Relaxed structures: ScInGaAlS6

In ScInGaAlS6, one Ga atom in 4 was replaced by Mg, Zn or Sn. All runs used one cell of 40 atoms, in which the atoms and the lattice relaxed.

ScInGaAlS6 (R3), relaxed in PBE (VASP):
{"group": "R3", "cell": {"a": 6.347, "c": 17.298}, "sites": [["Al", "3a", 0, 0, 0.846], ["Ga", "3a", 0, 0, 0.1557], ["In", "3a", 0, 0, 0.3581], ["S", "9b", 0.0207, 0.7137, 0.7529], ["S", "9b", 0.031, 0.3489, 0.9119], ["Sc", "3a", 0, 0, 0.6458]]}

ScInGaAlS6 (R3), relaxed in MS2 (VASP):
{"group": "R3", "cell": {"a": 6.293, "c": 17.133}, "sites": [["Al", "3a", 0, 0, 0.1537], ["Ga", "3a", 0, 0, 0.8452], ["In", "3a", 0, 0, 0.6429], ["S", "9b", 0.0165, 0.3673, 0.4216], ["S", "9b", 0.0447, 0.686, 0.9131], ["Sc", "3a", 0, 0, 0.3538]]}

Mg substituting for Ga in ScInGaAlS6 (R3), 1 in 4, spin-polarized, relaxed in PBE (VASP):
{"group": "R3", "cell": {"a": 12.703, "c": 17.381}, "sites": [["Al", "3a", 0, 0, 0.153], ["Al", "9b", 0.1666, 0.8326, 0.4872], ["Ga", "9b", 0.1668, 0.3339, 0.1786], ["In", "3a", 0, 0, 0.6457], ["In", "9b", 0.0003, 0.4986, 0.642], ["Mg", "3a", 0, 0, 0.8437], ["S", "9b", 0.0084, 0.6527, 0.2458], ["S", "9b", 0.0105, 0.1531, 0.247], ["S", "9b", 0.0124, 0.1874, 0.5805], ["S", "9b", 0.0148, 0.3414, 0.0894], ["S", "9b", 0.0164, 0.8411, 0.0882], ["S", "9b", 0.1603, 0.6755, 0.0881], ["S", "9b", 0.1643, 0.1559, 0.7521], ["S", "9b", 0.1745, 0.4827, 0.5826], ["Sc", "3a", 0, 0, 0.3541], ["Sc", "9b", 0.0004, 0.4998, 0.353]]}

Zn substituting for Ga in ScInGaAlS6 (R3), 1 in 4, spin-polarized, relaxed in PBE (VASP):
{"group": "R3", "cell": {"a": 12.695, "c": 17.317}, "sites": [["Al", "3a", 0, 0, 0.1534], ["Al", "9b", 0.1664, 0.3337, 0.4869], ["Ga", "9b", 0.1664, 0.3335, 0.1773], ["In", "3a", 0, 0, 0.6452], ["In", "9b", 0.0005, 0.4989, 0.6418], ["S", "9b", 0.0096, 0.6534, 0.2465], ["S", "9b", 0.0104, 0.1531, 0.247], ["S", "9b", 0.0126, 0.1892, 0.5807], ["S", "9b", 0.0158, 0.3412, 0.0884], ["S", "9b", 0.016, 0.8413, 0.088], ["S", "9b", 0.1591, 0.6743, 0.0882], ["S", "9b", 0.1609, 0.1534, 0.7538], ["S", "9b", 0.1755, 0.4837, 0.5808], ["Sc", "3a", 0, 0, 0.3543], ["Sc", "9b", 0.1667, 0.8331, 0.6869], ["Zn", "3a", 0, 0, 0.8482]]}

Sn substituting for Ga in ScInGaAlS6 (R3), 1 in 4, spin-polarized, relaxed in PBE (VASP):
{"group": "R3", "cell": {"a": 12.784, "c": 17.36}, "sites": [["Al", "3a", 0, 0, 0.1536], ["Al", "9b", 0.0047, 0.5008, 0.1539], ["Ga", "9b", 0.0009, 0.5009, 0.8451], ["In", "3a", 0, 0, 0.6376], ["In", "9b", 0.1671, 0.8292, 0.9774], ["S", "9b", 0.0091, 0.6518, 0.2464], ["S", "9b", 0.0106, 0.1526, 0.2467], ["S", "9b", 0.0126, 0.1902, 0.581], ["S", "9b", 0.0156, 0.841, 0.088], ["S", "9b", 0.0171, 0.3414, 0.0886], ["S", "9b", 0.1615, 0.675, 0.089], ["S", "9b", 0.1659, 0.476, 0.5824], ["S", "9b", 0.1687, 0.1539, 0.7495], ["Sc", "3a", 0, 0, 0.3531], ["Sc", "9b", 0.0011, 0.5007, 0.3556], ["Sn", "3a", 0, 0, 0.8451]]}
